Orthorhombic K4Cu2SbBi from first principles

The starting structure is a calculated one from the Open Quantum Materials Database.

How was it computed?
The geometry is from r2SCAN (VASP, 500 eV cutoff) under symmetry constraints. Single-point runs followed with the hybrid HSE06 (VASP). Values from PBEsol (GPAW) follow a separate relaxation.

Computing times, on virtual CPUs of a shared Intel Xeon server
Method | k-points | One run
r2SCAN (VASP) | 4×4×4 | not given
PBEsol (GPAW) | 4×4×4 | 2.3 min on 2 CPUs
mBJ (VASP) | 4×4×4 | not given
HSE06 (VASP) | 3×3×3 | not given
DD-r2SCANH (VASP) | 3×3×3 | not given
One run is the wall time to compute the 8-atom cell from scratch, at fixed geometry with those k-points, plus any analysis of its bands, orbitals and charges, which differs between methods. One run of DD-r2SCANH (VASP) leaves out the run for its permittivity.

Spin-orbit coupling is left out of the properties listed below, though the crystal holds Bi and Sb.

Where are the atoms?
data_K4Cu2SbBi
_symmetry_space_group_name_H-M 'Amm2'
_symmetry_Int_Tables_number 38
_cell_length_a 6.305
_cell_length_b 10.638
_cell_length_c 7.933
_cell_angle_alpha 90
_cell_angle_beta 90
_cell_angle_gamma 90
loop_
_atom_site_label
_atom_site_fract_x
_atom_site_fract_y
_atom_site_fract_z
K1 0 0.1639 0.0008
K2 0.5 0.1712 0.322
Cu1 0.2804 0 0.6658
Sb1 0.5 0 0.9277
Bi1 0 0 0.4266

What does the calculation predict?
Property | r2SCAN | HSE06 | PBEsol
Band gap (eV) | 1.14 | 1.40 | 0.87
Formation energy (eV/atom) | −0.364 | n/a | −0.248
Volume per atom (Å³) | 33.25 | n/a | 32.19
Bulk modulus (GPa) | 19 | n/a | 19
Harmonic-mean electron mass (m_e) | 0.311 | n/a | 0.277
Harmonic-mean hole mass (m_e) | n/a | n/a | 0.60

In r2SCAN the gap is indirect; the valence edge is mainly Cu d, Bi p and Sb p. mBJ in the program VASP disagrees on the harmonic-mean hole mass, giving 0.81 m_e.

What is known of its stability?
At 0 K, PBEsol finds no imaginary vibration at the zone centre.